Relaxed structures: PtAlSn

In PtAlSn, every Pt atom was replaced by Ni, Cu or Ag. Each began in the structure of PtAlSn, and the atoms and the lattice relaxed within its symmetry.

PtAlSn (F-43m), relaxed in optPBE-vdW (VASP):
{"group": "F-43m", "cell": {"a": 6.264}, "sites": [["Al", "4c", 0.25, 0.25, 0.25], ["Pt", "4a", 0, 0, 0], ["Sn", "4d", 0.25, 0.25, 0.75]]}

PtAlSn (F-43m), relaxed in r2SCAN+rVV10 (our DFT code):
{"group": "F-43m", "cell": {"a": 6.149}, "sites": [["Al", "4c", 0.25, 0.25, 0.25], ["Pt", "4a", 0, 0, 0], ["Sn", "4d", 0.25, 0.25, 0.75]]}

PtAlSn (F-43m), relaxed in HSE06 (our DFT code):
{"group": "F-43m", "cell": {"a": 6.155}, "sites": [["Al", "4c", 0.25, 0.25, 0.25], ["Pt", "4a", 0, 0, 0], ["Sn", "4d", 0.25, 0.25, 0.75]]}

NiAlSn (F-43m), relaxed in r2SCAN+rVV10 (our DFT code):
{"group": "F-43m", "cell": {"a": 5.877}, "sites": [["Al", "4c", 0.25, 0.25, 0.25], ["Ni", "4a", 0, 0, 0], ["Sn", "4d", 0.25, 0.25, 0.75]]}

CuAlSn (F-43m), relaxed in PBEsol (our DFT code):
{"group": "F-43m", "cell": {"a": 6.043}, "sites": [["Al", "4c", 0.25, 0.25, 0.25], ["Cu", "4a", 0, 0, 0], ["Sn", "4d", 0.25, 0.25, 0.75]]}

CuAlSn (F-43m), relaxed in r2SCAN+rVV10 (our DFT code):
{"group": "F-43m", "cell": {"a": 6.038}, "sites": [["Al", "4c", 0.25, 0.25, 0.25], ["Cu", "4a", 0, 0, 0], ["Sn", "4d", 0.25, 0.25, 0.75]]}

CuAlSn (F-43m), relaxed in HSE06 (our DFT code):
{"group": "F-43m", "cell": {"a": 6.088}, "sites": [["Al", "4c", 0.25, 0.25, 0.25], ["Cu", "4a", 0, 0, 0], ["Sn", "4d", 0.25, 0.25, 0.75]]}

AgAlSn (F-43m), relaxed in PBEsol (our DFT code):
{"group": "F-43m", "cell": {"a": 6.37}, "sites": [["Ag", "4a", 0, 0, 0], ["Al", "4c", 0.25, 0.25, 0.25], ["Sn", "4d", 0.25, 0.25, 0.75]]}

AgAlSn (F-43m), relaxed in optPBE-vdW (VASP):
{"group": "F-43m", "cell": {"a": 6.515}, "sites": [["Ag", "4a", 0, 0, 0], ["Al", "4c", 0.25, 0.25, 0.25], ["Sn", "4d", 0.25, 0.25, 0.75]]}

AgAlSn (F-43m), relaxed in LDA (VASP):
{"group": "F-43m", "cell": {"a": 6.318}, "sites": [["Ag", "4a", 0, 0, 0], ["Al", "4c", 0.25, 0.25, 0.25], ["Sn", "4d", 0.25, 0.25, 0.75]]}

AgAlSn (F-43m), relaxed in r2SCAN+rVV10 (our DFT code):
{"group": "F-43m", "cell": {"a": 6.377}, "sites": [["Ag", "4a", 0, 0, 0], ["Al", "4c", 0.25, 0.25, 0.25], ["Sn", "4d", 0.25, 0.25, 0.75]]}

AgAlSn (F-43m), relaxed in HSE06 (our DFT code):
{"group": "F-43m", "cell": {"a": 6.416}, "sites": [["Ag", "4a", 0, 0, 0], ["Al", "4c", 0.25, 0.25, 0.25], ["Sn", "4d", 0.25, 0.25, 0.75]]}

AgAlSn (F-43m), held on the lattice of PtAlSn, relaxed in r2SCAN (our DFT code):
{"group": "F-43m", "cell": {"a": 6.167}, "sites": [["Ag", "4a", 0, 0, 0], ["Al", "4c", 0.25, 0.25, 0.25], ["Sn", "4d", 0.25, 0.25, 0.75]]}

AgAlSn (F-43m), held on the lattice of PtAlSn, relaxed in PBEsol (our DFT code):
{"group": "F-43m", "cell": {"a": 6.154}, "sites": [["Ag", "4a", 0, 0, 0], ["Al", "4c", 0.25, 0.25, 0.25], ["Sn", "4d", 0.25, 0.25, 0.75]]}

AgAlSn (F-43m), held on the lattice of PtAlSn, relaxed in r2SCAN+rVV10 (our DFT code):
{"group": "F-43m", "cell": {"a": 6.149}, "sites": [["Ag", "4a", 0, 0, 0], ["Al", "4c", 0.25, 0.25, 0.25], ["Sn", "4d", 0.25, 0.25, 0.75]]}

AgAlSn (F-43m), held on the lattice of PtAlSn, relaxed in HSE06 (our DFT code):
{"group": "F-43m", "cell": {"a": 6.155}, "sites": [["Ag", "4a", 0, 0, 0], ["Al", "4c", 0.25, 0.25, 0.25], ["Sn", "4d", 0.25, 0.25, 0.75]]}
